Computed properties of PtRhCu10 (C2/m)

This crystal was derived from RhCu5 (Cmmm) by replacing 50% of the Rh by Pt in an ordered pattern.

The DFT code relaxed the cell in r2SCAN, with the DFT code's soft PAW datasets, plane waves to 500 eV, Gaussian smearing of 0.1 eV. A copy was also relaxed with the hybrid HSE06, PBEsol and the machine-learned potential SevenNet-l3i5.

Computing times, on virtual CPUs of a shared AMD EPYC server
Method | k-points | One run
r2SCAN | 7×7×6 | 2.1 min on 1 CPU
PBEsol | 7×7×6 | 97 s on 1 CPU
r2SCAN+D3(BJ)-ATM | 7×7×6 | 53 s on 2 CPUs
HSE06 | 7×7×6 | 66 s on 12 CPUs
HISS | 7×7×6 | 69 s on 12 CPUs
SevenNet-l3i5 | n/a | under 1 s on 1 CPU
PBEsol+DMFT (w2dynamics) | 8×8×6 | not given
One run is the wall time to compute the 12-atom cell from scratch, at fixed geometry with those k-points, plus any analysis of its bands, orbitals and charges, which differs between methods. DMFT's k-points and times are for primitive cells, which can have fewer atoms, and one run covers its bands and all the iterations of its loop.

HSE06 tends to make a metal's bands too wide and its moments too large, so a GGA is often nearer to measurement. The density of states is a broadened average over interpolated bands, and can be 20% or more from the value at the Fermi level itself.

Property | r2SCAN | HSE06 | PBEsol | SevenNet-l3i5
Formation energy (eV/atom) | −0.043 | −0.060 | −0.027 | −0.032
Volume per atom (Å³) | 12.03 | 12.40 | 11.88 | 12.43
Bulk modulus (GPa) | n/a | n/a | 187 | 164
Density of states within 0.4 eV of E_F (states/eV per atom) | 0.41 | 0.26 | 0.44 | n/a
Shear modulus (GPa) | n/a | n/a | 58 | 45
Debye temperature from elasticity (K) | n/a | n/a | 339 | 302

It has no band gap in r2SCAN. It has none in HSE06 or HISS either. Dynamical mean-field theory (PBEsol+DMFT in w2dynamics; U = 4.5 eV and J = 0.67 eV on Rh d) describes the paramagnet at 600 K. Such results depend on U and J. The paramagnet is a Fermi liquid. It has a mass enhancement of 1.1 and no large unscreened d moment.

At 0 K, r2SCAN finds no imaginary vibration at the zone centre.

The crystal is monoclinic, C2/m (No. 12), with a = 7.412 Å, b = 7.318 Å, c = 5.640 Å, β = 109.3°. Its sites are Cu 4e (1/4, 1/4, 0), 4i (0.166, 0, 0.660), 4i (0.337, 0, 0.341), 8j (0.085, 0.251, 0.340); Pt 2a (0, 0, 0); Rh 2b (0, 1/2, 0).